Relaxed structures: TaMoS2Se2

In TaMoS2Se2, every Ta atom was replaced by Nb, W or Re. Each began in the structure of TaMoS2Se2, and the atoms and the lattice relaxed within its symmetry.

TaMoS2Se2 (R3m), relaxed in r2SCAN+D3(BJ) (VASP):
{"group": "R3m", "cell": {"a": 3.315, "c": 37.321}, "sites": [["Mo", "3a", 0, 0, 0.3347], ["S", "3a", 0, 0, 0.2097], ["S", "3a", 0, 0, 0.7079], ["Se", "3a", 0, 0, 0.1225], ["Se", "3a", 0, 0, 0.6234], ["Ta", "3a", 0, 0, 0.8354]]}

NbMoS2Se2 (R3m), relaxed in r2SCAN+D3(BJ) (VASP):
{"group": "R3m", "cell": {"a": 3.318, "c": 37.057}, "sites": [["Mo", "3a", 0, 0, 0.6653], ["Nb", "3a", 0, 0, 0.1645], ["S", "3a", 0, 0, 0.2919], ["S", "3a", 0, 0, 0.7899], ["Se", "3a", 0, 0, 0.3769], ["Se", "3a", 0, 0, 0.8779]]}

NbMoS2Se2 (R3m), relaxed in rev-vdW-DF2 (Quantum ESPRESSO):
{"group": "R3m", "cell": {"a": 3.316, "c": 36.965}, "sites": [["Mo", "3a", 0, 0, 0.3348], ["Nb", "3a", 0, 0, 0.8354], ["S", "3a", 0, 0, 0.2106], ["S", "3a", 0, 0, 0.7086], ["Se", "3a", 0, 0, 0.1216], ["Se", "3a", 0, 0, 0.6227]]}

WMoS2Se2 (R3m), relaxed in r2SCAN+D3(BJ) (VASP):
{"group": "R3m", "cell": {"a": 3.236, "c": 37.881}, "sites": [["Mo", "3a", 0, 0, 0.665], ["S", "3a", 0, 0, 0.2916], ["S", "3a", 0, 0, 0.7916], ["Se", "3a", 0, 0, 0.3763], ["Se", "3a", 0, 0, 0.8767], ["W", "3a", 0, 0, 0.1652]]}

WMoS2Se2 (R3m), relaxed in rev-vdW-DF2 (Quantum ESPRESSO):
{"group": "R3m", "cell": {"a": 3.237, "c": 37.937}, "sites": [["Mo", "3a", 0, 0, 0.665], ["S", "3a", 0, 0, 0.2913], ["S", "3a", 0, 0, 0.7912], ["Se", "3a", 0, 0, 0.3766], ["Se", "3a", 0, 0, 0.877], ["W", "3a", 0, 0, 0.1652]]}

ReMoS2Se2 (R3m), relaxed in r2SCAN+D3(BJ) (VASP):
{"group": "R3m", "cell": {"a": 3.26, "c": 37.197}, "sites": [["Mo", "3a", 0, 0, 0.3352], ["Re", "3a", 0, 0, 0.8354], ["S", "3a", 0, 0, 0.2074], ["S", "3a", 0, 0, 0.7091], ["Se", "3a", 0, 0, 0.1235], ["Se", "3a", 0, 0, 0.6231]]}

ReMoS2Se2 (R3m), relaxed in rev-vdW-DF2 (Quantum ESPRESSO):
{"group": "R3m", "cell": {"a": 3.214, "c": 37.886}, "sites": [["Mo", "3a", 0, 0, 0.6651], ["Re", "3a", 0, 0, 0.164], ["S", "3a", 0, 0, 0.291], ["S", "3a", 0, 0, 0.7916], ["Se", "3a", 0, 0, 0.377], ["Se", "3a", 0, 0, 0.8778]]}
